Relaxed structures: Pt2B

In Pt2B, one Pt atom in 16 was replaced by Co, Ni or Au. All runs used one cell of 24 atoms, in which the atoms and the lattice relaxed.

Pt2B (P63/mmc), relaxed in rVV10 (our DFT code):
{"group": "P6_3/mmc", "cell": {"a": 2.973, "c": 10.469}, "sites": [["B", "2c", "1/3", "2/3", 0.25], ["Pt", "4f", "1/3", "2/3", 0.6163]]}

Co substituting for Pt in Pt2B (P63/mmc), 1 in 16, spin-polarized, relaxed in r2SCAN (our DFT code):
{"group": "P3m1", "cell": {"a": 5.842, "c": 10.263}, "sites": [["B", "1a", 0, 0, 0.2517], ["B", "1c", "2/3", "1/3", 0.7505], ["B", "3d", 0.1661, 0.3323, 0.748], ["B", "3d", 0.5005, 0.001, 0.2509], ["Co", "1a", 0, 0, 0.6121], ["Pt", "1a", 0, 0, 0.8707], ["Pt", "1c", "2/3", "1/3", 0.1166], ["Pt", "1c", "2/3", "1/3", 0.3844], ["Pt", "3d", 0.0001, 0.5, 0.8854], ["Pt", "3d", 0.1664, 0.3328, 0.1166], ["Pt", "3d", 0.1667, 0.3335, 0.3878], ["Pt", "3d", 0.5001, 0.0003, 0.6159]]}

Co substituting for Pt in Pt2B (P63/mmc), 1 in 16, spin-polarized, relaxed in PBEsol (VASP):
{"group": "P3m1", "cell": {"a": 5.753, "c": 10.328}, "sites": [["B", "1a", 0, 0, 0.2522], ["B", "1c", "2/3", "1/3", 0.7496], ["B", "3d", 0.0006, 0.5003, 0.2511], ["B", "3d", 0.1618, 0.3235, 0.7453], ["Co", "1a", 0, 0, 0.6189], ["Pt", "1a", 0, 0, 0.8793], ["Pt", "1c", "2/3", "1/3", 0.1152], ["Pt", "1c", "2/3", "1/3", 0.3849], ["Pt", "3d", 0.0013, 0.5006, 0.8848], ["Pt", "3d", 0.1661, 0.3321, 0.389], ["Pt", "3d", 0.1663, 0.3325, 0.1154], ["Pt", "3d", 0.5002, 0.0003, 0.6143]]}

Co substituting for Pt in Pt2B (P63/mmc), 1 in 16, spin-polarized, relaxed in rVV10 (our DFT code):
{"group": "P3m1", "cell": {"a": 5.91, "c": 10.429}, "sites": [["B", "1a", 0, 0, 0.2523], ["B", "1c", "2/3", "1/3", 0.7504], ["B", "3d", 0.1633, 0.3265, 0.7458], ["B", "3d", 0.5002, 0.0003, 0.2511], ["Co", "1a", 0, 0, 0.6173], ["Pt", "1a", 0, 0, 0.8744], ["Pt", "1c", "2/3", "1/3", 0.1164], ["Pt", "1c", "2/3", "1/3", 0.3839], ["Pt", "3d", 0.001, 0.5005, 0.8845], ["Pt", "3d", 0.1663, 0.3326, 0.1167], ["Pt", "3d", 0.1663, 0.3327, 0.388], ["Pt", "3d", 0.5004, 0.0007, 0.6158]]}

Co substituting for Pt in Pt2B (P63/mmc), 1 in 16, spin-polarized, relaxed in HSE06 (our DFT code) (doubtful):
{"group": "P3m1", "cell": {"a": 5.86, "c": 10.241}, "sites": [["B", "1a", 0, 0, 0.2489], ["B", "1c", "2/3", "1/3", 0.754], ["B", "3d", 0.1769, 0.3538, 0.7545], ["B", "3d", 0.5019, 0.0037, 0.2504], ["Co", "1a", 0, 0, 0.5945], ["Pt", "1a", 0, 0, 0.8522], ["Pt", "1c", "2/3", "1/3", 0.1195], ["Pt", "1c", "2/3", "1/3", 0.3857], ["Pt", "3d", 0.1673, 0.3346, 0.3857], ["Pt", "3d", 0.1673, 0.3347, 0.1175], ["Pt", "3d", 0.5007, 0.0013, 0.6183], ["Pt", "3d", 0.5018, 0.0035, 0.8887]]}

Ni substituting for Pt in Pt2B (P63/mmc), 1 in 16, relaxed in r2SCAN (our DFT code):
{"group": "P3m1", "cell": {"a": 5.827, "c": 10.281}, "sites": [["B", "1a", 0, 0, 0.2525], ["B", "1c", "2/3", "1/3", 0.7504], ["B", "3d", 0.0003, 0.5002, 0.251], ["B", "3d", 0.1635, 0.3271, 0.7451], ["Ni", "1a", 0, 0, 0.6224], ["Pt", "1a", 0, 0, 0.8753], ["Pt", "1c", "2/3", "1/3", 0.1161], ["Pt", "1c", "2/3", "1/3", 0.3842], ["Pt", "3d", 0.0013, 0.5006, 0.8842], ["Pt", "3d", 0.1661, 0.3323, 0.3878], ["Pt", "3d", 0.1662, 0.3324, 0.1163], ["Pt", "3d", 0.5004, 0.0007, 0.6153]]}

Ni substituting for Pt in Pt2B (P63/mmc), 1 in 16, relaxed in PBEsol (VASP):
{"group": "P3m1", "cell": {"a": 5.768, "c": 10.295}, "sites": [["B", "1a", 0, 0, 0.2524], ["B", "1c", "2/3", "1/3", 0.7502], ["B", "3d", 0.0008, 0.5004, 0.2511], ["B", "3d", 0.1632, 0.3264, 0.7451], ["Ni", "1a", 0, 0, 0.6212], ["Pt", "1a", 0, 0, 0.8773], ["Pt", "1c", "2/3", "1/3", 0.1154], ["Pt", "1c", "2/3", "1/3", 0.3851], ["Pt", "3d", 0.0013, 0.5007, 0.8847], ["Pt", "3d", 0.1662, 0.3323, 0.3887], ["Pt", "3d", 0.1662, 0.3324, 0.1153], ["Pt", "3d", 0.5002, 0.0005, 0.6146]]}

Ni substituting for Pt in Pt2B (P63/mmc), 1 in 16, relaxed in rVV10 (our DFT code):
{"group": "P3m1", "cell": {"a": 5.912, "c": 10.424}, "sites": [["B", "1a", 0, 0, 0.2525], ["B", "1c", "2/3", "1/3", 0.7507], ["B", "3d", 0.0005, 0.5002, 0.2511], ["B", "3d", 0.1635, 0.3269, 0.7448], ["Ni", "1a", 0, 0, 0.6217], ["Pt", "1a", 0, 0, 0.8746], ["Pt", "1c", "2/3", "1/3", 0.1163], ["Pt", "1c", "2/3", "1/3", 0.384], ["Pt", "3d", 0.0013, 0.5006, 0.8842], ["Pt", "3d", 0.166, 0.332, 0.3877], ["Pt", "3d", 0.1663, 0.3325, 0.1166], ["Pt", "3d", 0.5004, 0.0008, 0.6157]]}

Ni substituting for Pt in Pt2B (P63/mmc), 1 in 16, relaxed in HSE06 (our DFT code):
{"group": "P3m1", "cell": {"a": 5.787, "c": 10.312}, "sites": [["B", "1a", 0, 0, 0.2529], ["B", "1c", "2/3", "1/3", 0.7503], ["B", "3d", 0.1622, 0.3243, 0.7451], ["B", "3d", 0.5001, 0.0002, 0.2508], ["Ni", "1a", 0, 0, 0.625], ["Pt", "1a", 0, 0, 0.877], ["Pt", "1c", "2/3", "1/3", 0.1164], ["Pt", "1c", "2/3", "1/3", 0.3838], ["Pt", "3d", 0.0012, 0.5006, 0.8834], ["Pt", "3d", 0.1661, 0.3323, 0.1165], ["Pt", "3d", 0.1666, 0.3332, 0.3871], ["Pt", "3d", 0.5001, 0.0001, 0.6154]]}

Au substituting for Pt in Pt2B (P63/mmc), 1 in 16, relaxed in r2SCAN (our DFT code):
{"group": "P3m1", "cell": {"a": 5.903, "c": 10.286}, "sites": [["Au", "1a", 0, 0, 0.6003], ["B", "1a", 0, 0, 0.2481], ["B", "1c", "2/3", "1/3", 0.7524], ["B", "3d", 0.1726, 0.3453, 0.7545], ["B", "3d", 0.5005, 0.001, 0.2497], ["Pt", "1a", 0, 0, 0.8706], ["Pt", "1c", "2/3", "1/3", 0.1197], ["Pt", "1c", "2/3", "1/3", 0.3869], ["Pt", "3d", 0.0009, 0.5005, 0.6199], ["Pt", "3d", 0.1667, 0.3333, 0.1147], ["Pt", "3d", 0.1682, 0.3364, 0.3811], ["Pt", "3d", 0.5012, 0.0024, 0.8873]]}

Au substituting for Pt in Pt2B (P63/mmc), 1 in 16, relaxed in PBEsol (VASP):
{"group": "P3m1", "cell": {"a": 5.844, "c": 10.28}, "sites": [["Au", "1a", 0, 0, 0.6036], ["B", "1a", 0, 0, 0.2492], ["B", "1c", "2/3", "1/3", 0.7518], ["B", "3d", 0.1715, 0.3431, 0.7534], ["B", "3d", 0.5005, 0.001, 0.2495], ["Pt", "1a", 0, 0, 0.8755], ["Pt", "1c", "2/3", "1/3", 0.1172], ["Pt", "1c", "2/3", "1/3", 0.3863], ["Pt", "3d", 0.0007, 0.5003, 0.6182], ["Pt", "3d", 0.1665, 0.3331, 0.1144], ["Pt", "3d", 0.1681, 0.3362, 0.3829], ["Pt", "3d", 0.5009, 0.0017, 0.887]]}

Au substituting for Pt in Pt2B (P63/mmc), 1 in 16, relaxed in rVV10 (our DFT code):
{"group": "P3m1", "cell": {"a": 5.985, "c": 10.441}, "sites": [["Au", "1a", 0, 0, 0.6], ["B", "1a", 0, 0, 0.2479], ["B", "1c", "2/3", "1/3", 0.7524], ["B", "3d", 0.1727, 0.3454, 0.7547], ["B", "3d", 0.5005, 0.001, 0.2497], ["Pt", "1a", 0, 0, 0.87], ["Pt", "1c", "2/3", "1/3", 0.1201], ["Pt", "1c", "2/3", "1/3", 0.3871], ["Pt", "3d", 0.001, 0.5005, 0.6202], ["Pt", "3d", 0.1666, 0.3332, 0.1147], ["Pt", "3d", 0.1683, 0.3365, 0.3808], ["Pt", "3d", 0.5012, 0.0024, 0.8872]]}

Au substituting for Pt in Pt2B (P63/mmc), 1 in 16, relaxed in HSE06 (our DFT code):
{"group": "P3m1", "cell": {"a": 5.868, "c": 10.306}, "sites": [["Au", "1a", 0, 0, 0.6006], ["B", "1a", 0, 0, 0.2477], ["B", "1c", "2/3", "1/3", 0.7532], ["B", "3d", 0.1733, 0.3466, 0.7545], ["B", "3d", 0.5006, 0.0012, 0.2498], ["Pt", "1a", 0, 0, 0.8697], ["Pt", "1c", "2/3", "1/3", 0.12], ["Pt", "1c", "2/3", "1/3", 0.3865], ["Pt", "3d", 0.0006, 0.5003, 0.6204], ["Pt", "3d", 0.1668, 0.3336, 0.115], ["Pt", "3d", 0.1681, 0.3361, 0.3808], ["Pt", "3d", 0.5012, 0.0024, 0.8869]]}
